Relaxed structures: AgO

The outermost plane of O on both faces of a (101) film of AgO was replaced by C, N or Se. The film has 12 atoms in its cell. They relaxed, at the in-plane lattice that an earlier step gave it.

A (101) film of AgO, about 8 Å thick, relaxed in PBEsol (VASP):
12
Lattice="6.3567 0 0 0 3.2267 0 0 0 19.9501" pbc="T T F"
O 1.314 0 6.687
Ag 5.703 0 7.208
Ag 2.442 1.613 7.28
O 3.691 0 7.872
O 5.865 0 9.604
Ag 3.9 0 9.975
Ag 0.722 1.613 9.975
O 1.935 0 10.347
O 4.109 0 12.078
Ag 2.097 0 12.742
Ag 5.358 1.613 12.67
O 0.129 0 13.264

A (101) film of AgO, about 8 Å thick, with C for the outermost O, relaxed in PBEsol (VASP):
12
Lattice="6.3567 0 0 0 3.2267 0 0 0 19.5771" pbc="T T F"
C 1.222 0 6.562
Ag 5.7 0 7.061
Ag 2.411 1.613 7.067
O 3.676 0 7.69
O 5.876 0 9.346
Ag 3.9 0 9.789
Ag 0.722 1.613 9.789
O 1.924 0 10.231
O 4.124 0 11.887
Ag 2.1 0 12.516
Ag 5.389 1.613 12.511
C 0.222 0 13.015

A (101) film of AgO, about 8 Å thick, with N for the outermost O, relaxed in PBEsol (VASP):
12
Lattice="6.3567 0 0 0 3.2267 0 0 0 19.5771" pbc="T T F"
N 1.23 0 6.494
Ag 5.679 0 7.025
Ag 2.354 1.613 7.101
O 3.635 0 7.666
O 5.876 0 9.305
Ag 3.9 0 9.789
Ag 0.722 1.613 9.789
O 1.924 0 10.272
O 4.165 0 11.911
Ag 5.446 1.613 12.476
Ag 2.121 0 12.553
N 0.213 0 13.083

A (101) film of AgO, about 8 Å thick, with Se for the outermost O, relaxed in PBEsol (VASP):
12
Lattice="6.3567 0 0 0 3.2267 0 0 0 19.5771" pbc="T T F"
Se 1.21 0 5.515
Ag 2.505 1.613 6.892
Ag 5.628 0 6.956
O 3.632 0 7.774
O 5.855 0 9.346
Ag 3.9 0 9.789
Ag 0.722 1.613 9.789
O 1.945 0 10.231
O 4.168 0 11.803
Ag 2.172 0 12.621
Ag 5.295 1.613 12.685
Se 0.234 0 14.062
